Relaxed structures: SiO2

The outermost plane of O on both faces of a (0001) film of SiO2 was replaced by S or Se. The film has 21 atoms in its cell. They relaxed, at the in-plane lattice that an earlier step gave it.

A (0001) film of SiO2, about 13 Å thick, relaxed in PBEsol:
21
Lattice="4.9497 0 0 -2.4748 4.2865 0 0 0 25.1798" pbc="T T F"
O 0.77 1.723 6.686
Si -0.49 1.886 7.52
O 3.408 0.743 7.907
O -0.991 3.229 8.291
Si 2.35 0.144 8.964
O 1.328 1.258 9.587
O 0.734 3.787 10.201
Si 1.266 2.372 10.785
O 2.739 2.581 11.422
O 0.261 1.829 11.938
Si -1.2 2.079 12.59
O 3.236 0.688 13.241
O -1.13 3.205 13.758
Si 2.262 0.09 14.395
O 1.304 1.258 14.978
O 0.722 3.766 15.593
Si 1.175 2.323 16.216
O 2.648 2.473 16.889
O 0.127 1.707 17.273
Si 3.561 1.367 17.66
O 3.073 0.195 18.494

A (0001) film of SiO2, about 13 Å thick, with S for the outermost O, relaxed in PBEsol:
21
Lattice="4.9497 0 0 -2.4748 4.2865 0 0 0 24.8001" pbc="T T F"
S 0.677 1.842 5.751
Si -0.65 1.934 7.159
O 3.38 0.73 7.702
O -1.005 3.204 8.123
Si 2.362 0.104 8.787
O 1.352 1.233 9.388
O 0.763 3.753 10.006
Si 1.286 2.334 10.591
O 2.755 2.546 11.236
O 0.278 1.793 11.743
Si -1.181 2.045 12.4
O 3.258 0.656 13.058
O -1.107 3.174 13.564
Si 2.285 0.054 14.209
O 1.318 1.216 14.794
O 0.732 3.732 15.412
Si 1.204 2.293 16.013
O 2.678 2.473 16.677
O 0.153 1.724 17.098
Si 3.6 1.53 17.641
S 3.016 0.335 19.049

A (0001) film of SiO2, about 13 Å thick, with Se for the outermost O, relaxed in PBEsol:
21
Lattice="4.9497 0 0 -2.4748 4.2865 0 0 0 24.8001" pbc="T T F"
Se 0.68 1.863 5.574
Si -0.697 1.945 7.121
O 3.374 0.724 7.698
O -1.013 3.2 8.121
Si 2.361 0.095 8.787
O 1.355 1.223 9.391
O 0.766 3.742 10
Si 1.289 2.327 10.591
O 2.757 2.542 11.236
O 0.281 1.79 11.744
Si -1.179 2.041 12.4
O 3.26 0.652 13.056
O -1.105 3.17 13.565
Si 2.29 0.047 14.209
O 1.325 1.208 14.8
O 0.738 3.724 15.409
Si 1.213 2.29 16.013
O 2.685 2.477 16.679
O 0.161 1.727 17.102
Si 3.614 1.576 17.679
Se 2.997 0.343 19.226
